Crystal record: Ba2MgRhO6 (Fm-3m)

Ba2MgRhO6 was modelled from Sr2MgRhO6 (R-3) by replacing Sr by Ba.

Method
VASP relaxed the cell in r2SCAN, with PBE PAW potentials (O, Mg, Rh_pv, Ba_sv_GW), a 520 eV cutoff, Gaussian smearing of 0.1 eV. A copy was also relaxed with PBEsol (VASP) and the machine-learned potential SevenNet-l3i5.

Computing times, on virtual CPUs of a shared Intel Xeon server
Method | k-points | One run
r2SCAN (VASP) | 8×8×8 | not given
r2SCAN (GPAW) | 8×8×8 | 13 min on 8 CPUs
PBEsol (VASP) | 8×8×8 | not given
v2-sregTM (VASP) | 8×8×8 | not given
rSCAN (VASP) | 8×8×8 | not given
HSE06 (VASP) | 8×8×8 | not given
SevenNet-l3i5 | n/a | under 1 s on 1 CPU
PBEsol+DMFT (w2dynamics) | 8×8×8 | not given
One run is the wall time to compute the 10-atom cell from scratch, at fixed geometry with those k-points, plus any analysis of its bands, orbitals and charges, which differs between methods. HSE06 (VASP) takes its exact exchange from every second k-point along each axis. DMFT's k-points and times are for primitive cells, which can have fewer atoms, and one run covers its bands and all the iterations of its loop.

r2SCAN tends to overstate a metal's moments. r2SCAN often misses the gap of magnetic compounds like this one. Bulk Ba2MgRhO6 was computed with parallel spins. At its relaxed geometry under PBEsol, one antiparallel start ends about 85 meV per magnetic atom lower, so the moment, gap and stability given are not the ground state's. That test may not hold for r2SCAN, which finds much larger moments.

Structure
The crystal is cubic (Fm-3m). Its primitive cell in extended XYZ format, in Å:
10
Lattice="2.8495 1.6452 4.6535 -2.8495 1.6452 4.6535 0 -3.2904 4.6535" pbc="T T T"
O -1.371 -0.792 8.1
O 1.371 0.792 5.86
O 1.371 -0.792 8.1
O -1.371 0.792 5.86
O 0 1.584 8.1
O 0 -1.584 5.86
Mg 0 0 0
Ba 0 0 3.49
Ba 0 0 10.471
Rh 0 0 6.98

Properties
Method | Formation energy (eV/atom) | Spin moment per atom (μB) | Volume per atom (Å³) | Bulk modulus (GPa)
r2SCAN | −2.241 | 0.30 | 13.09 | n/a
PBEsol | −2.103 | 0.25 | 12.81 | n/a
SevenNet-l3i5 | −1.870 | n/a | 13.67 | 119

It has no band gap in r2SCAN, and the states at the Fermi level are mainly O p and Rh d. Dynamical mean-field theory (PBEsol+DMFT in w2dynamics; U = 4.5 eV and J = 0.67 eV on Rh d; a static U of 8 eV on O p) describes the paramagnet at 600 K. Such results depend on U and J, and some true Mott insulators stay metals. The paramagnet is a bad metal, in which d electrons of Rh scatter too strongly to form quasiparticles, so it has no mass enhancement. It has unscreened d moments of up to 1.6 μB.

Stability
At 0 K, SevenNet-l3i5 finds no imaginary vibration in a supercell of 80 atoms.